Relaxed structures: In2O3

Shear strain was applied to In2O3 between [1-100] and [0001]. The strain is the decrease of the right angle between them, in hundredths of a radian. Only the atoms relaxed in the strained cells.

In2O3 (R-3c), relaxed in LDA (SIESTA):
{"group": "R-3c", "cell": {"a": 5.509, "c": 14.389}, "sites": [["In", "12c", 0, 0, 0.141], ["O", "18e", 0, 0.2933, 0.75]]}

In2O3 (R-3c), +1.5% shear strain between [1-100] and [0001], relaxed in r2SCAN (our DFT code):
{"group": "C2/c", "cell": {"a": 9.54, "b": 5.508, "c": 5.763, "beta": 122.63}, "sites": [["In", "8f", 0.1073, 0.2498, 0.0712], ["O", "4e", 0, 0.454, 0.25], ["O", "8f", 0.1484, 0.1024, 0.749]]}

In2O3 (R-3c), +1.5% shear strain between [1-100] and [0001], relaxed in PBEsol (our DFT code):
{"group": "C2/c", "cell": {"a": 9.548, "b": 5.512, "c": 5.757, "beta": 122.7}, "sites": [["In", "8f", 0.1077, 0.2498, 0.0724], ["O", "4e", 0, 0.4547, 0.25], ["O", "8f", 0.1481, 0.1029, 0.7489]]}

In2O3 (R-3c), +1.5% shear strain between [1-100] and [0001], relaxed in r2SCAN+D3(BJ) (our DFT code):
{"group": "C2/c", "cell": {"a": 9.521, "b": 5.497, "c": 5.744, "beta": 122.68}, "sites": [["In", "8f", 0.1075, 0.2498, 0.0717], ["O", "4e", 0, 0.4541, 0.25], ["O", "8f", 0.1484, 0.1025, 0.7489]]}

In2O3 (R-3c), +1.5% shear strain between [1-100] and [0001], relaxed in LDA (SIESTA):
{"group": "C2/c", "cell": {"a": 9.542, "b": 5.509, "c": 5.715, "beta": 122.95}, "sites": [["In", "8f", 0.1092, 0.2498, 0.0769], ["O", "4e", 0, 0.4574, 0.25], ["O", "8f", 0.1467, 0.1043, 0.7484]]}

In2O3 (R-3c), +3% shear strain between [1-100] and [0001], relaxed in r2SCAN (our DFT code):
{"group": "C2/c", "cell": {"a": 9.541, "b": 5.508, "c": 5.723, "beta": 122.02}, "sites": [["In", "8f", 0.1076, 0.2497, 0.0713], ["O", "4e", 0, 0.4546, 0.25], ["O", "8f", 0.1486, 0.1032, 0.748]]}

In2O3 (R-3c), +3% shear strain between [1-100] and [0001], relaxed in PBEsol (our DFT code):
{"group": "C2/c", "cell": {"a": 9.549, "b": 5.512, "c": 5.717, "beta": 122.09}, "sites": [["In", "8f", 0.108, 0.2497, 0.0725], ["O", "4e", 0, 0.4553, 0.25], ["O", "8f", 0.1482, 0.1037, 0.7478]]}

In2O3 (R-3c), +3% shear strain between [1-100] and [0001], relaxed in r2SCAN+D3(BJ) (our DFT code):
{"group": "C2/c", "cell": {"a": 9.522, "b": 5.497, "c": 5.704, "beta": 122.07}, "sites": [["In", "8f", 0.1078, 0.2497, 0.0718], ["O", "4e", 0, 0.4548, 0.25], ["O", "8f", 0.1485, 0.1033, 0.7478]]}

In2O3 (R-3c), +3% shear strain between [1-100] and [0001], relaxed in LDA (SIESTA):
{"group": "C2/c", "cell": {"a": 9.543, "b": 5.509, "c": 5.676, "beta": 122.35}, "sites": [["In", "8f", 0.1094, 0.2496, 0.0769], ["O", "4e", 0, 0.4581, 0.25], ["O", "8f", 0.1468, 0.1053, 0.7468]]}

In2O3 (R-3c), +4.5% shear strain between [1-100] and [0001], relaxed in r2SCAN (our DFT code):
{"group": "C2/c", "cell": {"a": 9.542, "b": 5.508, "c": 5.684, "beta": 121.41}, "sites": [["In", "8f", 0.1079, 0.2496, 0.0714], ["O", "4e", 0, 0.4552, 0.25], ["O", "8f", 0.1488, 0.1039, 0.747]]}

In2O3 (R-3c), +4.5% shear strain between [1-100] and [0001], relaxed in PBEsol (our DFT code):
{"group": "C2/c", "cell": {"a": 9.55, "b": 5.512, "c": 5.678, "beta": 121.49}, "sites": [["In", "8f", 0.1083, 0.2495, 0.0726], ["O", "4e", 0, 0.456, 0.25], ["O", "8f", 0.1484, 0.1045, 0.7466]]}

In2O3 (R-3c), +4.5% shear strain between [1-100] and [0001], relaxed in r2SCAN+D3(BJ) (our DFT code):
{"group": "C2/c", "cell": {"a": 9.523, "b": 5.497, "c": 5.665, "beta": 121.47}, "sites": [["In", "8f", 0.1081, 0.2496, 0.0719], ["O", "4e", 0, 0.4554, 0.25], ["O", "8f", 0.1487, 0.1041, 0.7466]]}

In2O3 (R-3c), +4.5% shear strain between [1-100] and [0001], relaxed in LDA (SIESTA):
{"group": "C2/c", "cell": {"a": 9.544, "b": 5.509, "c": 5.636, "beta": 121.75}, "sites": [["In", "8f", 0.1097, 0.2495, 0.077], ["O", "4e", 0, 0.4588, 0.25], ["O", "8f", 0.1469, 0.1063, 0.7451]]}
